Monoclinic Ga3As2PO12 from first principles

This crystal was derived from GaPO4 (P3121) by replacing 66.7% of the P by As in an ordered pattern.

How was it computed?
Our DFT code relaxed the cell in r2SCAN, with our DFT code's soft PAW datasets, plane waves to 500 eV, Gaussian smearing of 0.02 eV. A copy was also relaxed with PBEsol (our DFT code) and the machine-learned potential MACE-MPA-0.

Computing times, on virtual CPUs of a shared Intel Xeon (Granite Rapids) server
Method | k-points | One run
r2SCAN (our DFT code) | 5×5×2 | 1.9 min on 2 CPUs
PBEsol (our DFT code) | 5×5×2 | 2.8 min on 1 CPU
SCAN (GPAW) | 5×5×2 | not given
MACE-MPA-0 | n/a | under 1 s on 1 CPU
One run is the wall time to compute the 18-atom cell from scratch, at fixed geometry with those k-points, plus any analysis of its bands, orbitals and charges, which differs between methods.

The formation energy's elemental references include orthorhombic P.

What does the calculation predict?
Band gap (eV): r2SCAN gives 4.32, PBEsol gives 3.49
Formation energy (eV/atom): r2SCAN gives −1.871, PBEsol gives −1.745, MACE-MPA-0 gives −1.868
Volume per atom (Å³): r2SCAN gives 13.45, PBEsol gives 13.54, MACE-MPA-0 gives 14.64
Mean static permittivity: PBEsol gives 6.3

In r2SCAN the gap is indirect; the valence edge is mainly O p.

What is known of its stability?
At 0 K, r2SCAN finds no imaginary vibration at the zone centre.

Where are the atoms?
The crystal is monoclinic (C2). Its primitive cell in fractional coordinates:
a, b, c = 4.949, 5.014, 11.318 Å; α, β, γ = 90°, 90.02°, 120.43°
O 0.2732 0.4136 0.6292
O 0.6093 0.8951 0.9565
O 0.0941 0.6952 0.2987
O 0.9059 0.6011 0.0347
O 0.7268 0.1404 0.7041
O 0.3907 0.2858 0.3769
O 0.388 0.306 0.8823
O 0.6751 0.0776 0.215
O 0.9099 0.5888 0.5611
O 0.0901 0.679 0.7722
O 0.612 0.918 0.451
O 0.3249 0.4025 0.1184
As 0.5524 0.548 0.9975
As 0.4476 0.9956 0.3359
P 0 0.4566 0.6667
Ga 0.5456 0.5459 0.5044
Ga 0 0.4505 0.1667
Ga 0.4544 0.0003 0.8289